Relaxed structures: Ta4N4SeS3

One point defect at a time was put into Ta4N4SeS3: N vacancy; S vacancy (next to 4 N, 4 S and 5 Ta); S vacancy (next to 4 N, 2 S, 2 Se and 5 Ta). The perfect cell has 24 atoms. Its lattice was held, and the atoms relaxed.

A neutral N vacancy in Ta4N4SeS3 (I4mm), 24-atom cell, relaxed in PBEsol:
23
Lattice="0 3.5526 6.1047 0 -3.5526 6.1047 7.1052 0 0" pbc="T T T"
Ta 1.776 -0.028 1.039
Ta 5.329 0.021 1.214
Se 1.776 -0.014 3.733
S 5.329 0.072 3.849
Ta 0.014 1.765 4.927
Ta 3.538 1.765 4.927
Ta 3.583 -1.779 5.037
Ta 7.075 -1.779 5.037
N 1.776 -1.775 6.1
N 5.329 -1.778 6.145
N 3.601 0.059 6.111
N 7.057 0.059 6.111
N 1.776 1.766 6.078
N 3.619 3.485 6.111
N 7.039 3.485 6.111
Ta 1.776 0.019 7.199
Ta 5.329 -0.004 7.256
S 3.584 -1.77 8.403
S 7.074 -1.77 8.403
S 3.649 1.784 8.411
S 7.009 1.784 8.411
S 1.776 -0.001 9.86
Se 5.329 -0.042 9.928

A neutral S vacancy (next to 4 N, 4 S and 5 Ta) in Ta4N4SeS3 (I4mm), 24-atom cell, relaxed in PBEsol:
23
Lattice="0 3.5526 6.1047 0 -3.5526 6.1047 7.1052 0 0" pbc="T T T"
N 0.047 0 0
N 3.506 0 0
Ta 5.329 0 0.975
Ta 1.776 0 1.178
Se 1.776 0 3.804
Ta 0.028 -1.801 5.009
Ta 3.525 -1.801 5.009
Ta 0.028 1.801 5.009
Ta 3.525 1.801 5.009
N 5.329 -1.719 6.01
N 5.329 1.719 6.01
N 3.56 0 6.089
N 7.098 0 6.089
N 1.776 -1.78 6.17
N 1.776 1.78 6.17
Ta 1.776 0 7.182
Ta 5.329 0 7.201
S 3.703 -1.925 8.487
S 6.955 -1.925 8.487
S 3.703 1.925 8.487
S 6.955 1.925 8.487
S 1.776 0 9.801
Se 5.329 0 9.87

A neutral S vacancy (next to 4 N, 2 S, 2 Se and 5 Ta) in Ta4N4SeS3 (I4mm), 24-atom cell, relaxed in PBEsol:
23
Lattice="0 3.5526 6.1047 0 -3.5526 6.1047 7.1052 0 0" pbc="T T T"
Ta 1.738 0.024 1.064
Ta 5.366 0.022 1.118
Se 1.932 -0.145 3.705
S 5.189 -0.139 3.732
Ta 0 -1.776 4.887
Ta 0 1.776 5.029
Ta 3.553 1.776 4.981
Ta 3.553 -1.776 5.196
N 0.006 -0.005 6.039
N 1.714 -1.768 6.118
N 5.391 -1.785 6.118
N 1.784 1.771 6.129
N 5.321 1.781 6.129
N 3.546 0.071 6.223
N 3.559 3.482 6.223
Ta 1.739 -0.022 7.222
Ta 5.367 -0.024 7.169
S 3.553 -1.776 8.42
S 0 1.776 8.385
S 0 -1.776 8.504
S 1.916 0.139 9.836
Se 5.173 0.145 9.81
N 7.099 0.005 12.144
